Tetragonal BaCrO4 from first principles

The starting structure is a calculated one from the Alexandria database (agm002173112).

Method
Structure relaxed by HSE06 in the program VASP. Also run on that structure: PBEsol+U (VASP; U = 3 eV on Cr d). Relaxed separately: r2SCAN (VASP) and the machine-learned potential PET-OMAD-S.

Computing times, on virtual CPUs of a shared Intel Xeon server
Method | k-points | One run
HSE06 (VASP) | 3×3×3 | 7.1 min on 16 CPUs
r2SCAN (VASP) | 5×5×5 | 7.4 min on 1 CPU
PBEsol+U (VASP) | 5×5×5 | 4.2 min on 1 CPU
SCAN+rVV10 (VASP) | 5×5×5 | 6.8 min on 1 CPU
HSE12 (VASP) | 3×3×3 | 4.7 min on 16 CPUs
PET-OMAD-S | n/a | under 1 s on 1 CPU
One run is the wall time to compute the 12-atom cell from scratch, at fixed geometry with those k-points, plus any analysis of its bands, orbitals and charges, which differs between methods. Semilocal runs correct the energies, forces and stresses of HSE06 (VASP) for a coarse k-mesh, and a single run's time leaves them out.

The properties listed below are for a state with no moment on Cr. The HSE06 k-mesh is coarse, which can put its gap about 0.05 eV off.

Structure
The crystal is tetragonal, I41/amd (No. 141, origin choice 1), with a = 7.893 Å, c = 6.826 Å. Its sites are O 16h (0.335, 0, 0.106); Cr 4b (0, 0, 1/2); Ba 4a (0, 0, 0).

Properties
Property | Method and value
Band gap (eV) | HSE06 gives 4.05, r2SCAN gives 2.67, PBEsol+U gives 2.78
Formation energy (eV/atom) | HSE06 gives −2.238, r2SCAN gives −2.481
Volume per atom (Å³) | HSE06 gives 17.72, r2SCAN gives 17.76, PET-OMAD-S gives 17.45
Harmonic-mean electron mass (m_e) | r2SCAN gives 1.438
Highest TO phonon at Γ (cm⁻¹) | PET-OMAD-S gives 897

In HSE06 the gap is direct; the valence edge is mainly O p; the conduction edge is mainly Cr d.

Stability
At 0 K, PBEsol in the program GPAW finds almost no stiffness against one strain, though PBEsol in the program VASP finds no imaginary vibration at the zone centre.